Relaxed structures: Ge3SiC4

One point defect at a time was put into Ge3SiC4: C vacancy (site 1 of 4); C-on-Ge antisite (1-fold site). The perfect cell has 32 atoms. Its lattice was held, and the atoms relaxed.

A neutral C vacancy (site 1 of 4) in Ge3SiC4 (Pm), 32-atom cell, relaxed in r2SCAN:
31
Lattice="4.6476 -5.7519 0.1062 4.6476 5.7519 0.1062 -4.5046 0 7.1915" pbc="T T T"
Ge 3.329 -4.315 0.436
Ge 3.284 -1.438 0.421
Si 0.545 -0.228 0.409
Ge 3.329 1.439 0.436
Si 5.47 -2.713 0.518
Si 5.47 -0.163 0.518
Si 5.192 3.104 0.515
C 1.197 2.375 2.048
C 1.482 -2.741 2.112
C 1.482 -0.135 2.112
C 2.191 -4.129 2.241
C 5.845 0.501 2.154
C 2.191 1.253 2.241
C 2.313 -1.438 2.321
Ge -0.175 0.066 3.345
C 3.072 -4.275 3.543
C 3.072 1.399 3.543
Ge 4.473 2.81 3.452
Ge 4.585 -2.916 3.558
C 3.223 -1.438 3.574
Ge 4.585 0.04 3.558
C 3.37 4.314 3.856
C 2.485 -4.286 4.83
C 2.485 1.41 4.83
C 2.465 4.314 4.808
C 2.557 -1.438 4.899
Ge 1.247 -2.889 5.296
Ge -3.267 0.026 5.32
Ge 1.247 0.013 5.296
Ge 1.381 2.85 5.427
Ge 3.153 -1.438 6.885

A neutral C vacancy (site 1 of 4) in Ge3SiC4 (Pm), 32-atom cell, relaxed in PBEsol:
31
Lattice="4.6732 -5.6786 0.0795 4.6732 5.6786 0.0795 -4.5698 0 7.146" pbc="T T T"
Ge 3.276 1.434 0.35
Ge 3.289 -1.42 0.351
Si 0.54 -0.189 0.402
Ge 7.949 1.405 0.429
Si 5.486 -2.7 0.471
Si 5.486 -0.139 0.471
Si 5.214 3.028 0.481
C 1.193 2.343 2.036
C 1.512 -2.703 2.065
C 1.512 -0.136 2.065
C 5.866 0.496 2.115
C 2.181 -4.076 2.244
C 2.181 1.237 2.244
C 2.317 -1.42 2.282
Ge -0.204 0.075 3.258
Ge 4.47 2.765 3.337
C 3.058 -4.206 3.51
Ge 4.599 -2.878 3.506
C 3.215 -1.42 3.526
Ge 4.599 0.038 3.506
C 3.058 1.367 3.51
C 3.37 4.259 3.807
C 2.531 -4.216 4.825
C 2.562 -1.42 4.837
C 2.531 1.377 4.825
C 2.492 4.259 4.79
Ge 1.208 -2.851 5.222
Ge 1.208 0.012 5.222
Ge -3.304 0.033 5.3
Ge 1.369 2.807 5.38
Ge 3.131 -1.42 6.829

A neutral C-on-Ge antisite (1-fold site) in Ge3SiC4 (Pm), 32-atom cell, relaxed in r2SCAN:
32
Lattice="4.6476 -5.7519 0.1062 4.6476 5.7519 0.1062 -4.5046 0 7.1915" pbc="T T T"
Ge 3.321 -3.962 0.366
Ge 3.321 1.086 0.366
Si 5.34 -2.608 0.484
Si 5.34 -0.268 0.484
Si 0.114 -0.087 0.528
Si 4.762 2.963 0.634
C 3.593 4.314 1.069
C 1.567 2.843 2.013
C 1.326 -2.851 2.094
C 1.326 -0.025 2.094
C 6.215 0.033 2.119
C 2.279 -4.246 2.178
C 2.279 1.37 2.178
C 2.57 4.314 2.221
C 2.008 -1.438 2.328
C 3.154 -1.438 3.333
Ge 4.557 -2.875 3.394
Ge 4.557 -0.001 3.394
C 3.124 -4.308 3.466
C 3.124 1.432 3.466
Ge -0.093 0.045 3.604
Ge 4.555 2.831 3.71
C 3.23 4.314 3.664
C 2.545 -1.438 4.646
C 2.503 -4.396 4.754
C 2.503 1.52 4.754
C 2.512 4.314 4.963
Ge 1.604 -2.885 5.448
Ge 1.604 0.009 5.448
Ge 1.168 2.874 5.351
Ge 5.816 0.002 5.457
Ge -1.66 -1.438 6.883

A neutral C-on-Ge antisite (1-fold site) in Ge3SiC4 (Pm), 32-atom cell, relaxed in PBEsol:
32
Lattice="4.6732 -5.6786 0.0795 4.6732 5.6786 0.0795 -4.5698 0 7.146" pbc="T T T"
Ge 3.247 -3.957 0.268
Ge 3.247 1.118 0.268
Si 5.348 -2.606 0.416
Si 5.348 -0.233 0.416
Si 0.095 -0.076 0.537
Si 4.768 2.915 0.617
C 3.586 4.259 1.092
C 1.347 -2.828 2.031
C 1.347 -0.012 2.031
C 1.555 2.818 1.985
C 6.228 0.022 2.065
C 2.247 -4.202 2.154
C 2.052 -1.42 2.205
C 2.247 1.363 2.154
C 2.515 4.259 2.195
Ge 4.576 -2.832 3.35
C 3.132 -1.42 3.273
Ge 4.576 -0.007 3.35
C 3.117 -4.256 3.409
C 3.117 1.417 3.409
Ge -0.112 0.033 3.535
Ge 4.561 2.806 3.615
C 3.188 4.259 3.63
C 2.616 -1.42 4.614
C 2.559 -4.34 4.728
C 2.559 1.5 4.728
C 2.524 4.259 4.941
Ge 1.165 2.831 5.344
Ge 1.576 -2.841 5.359
Ge 1.576 0.001 5.359
Ge 5.838 0.009 5.424
Ge -1.61 -1.42 6.937
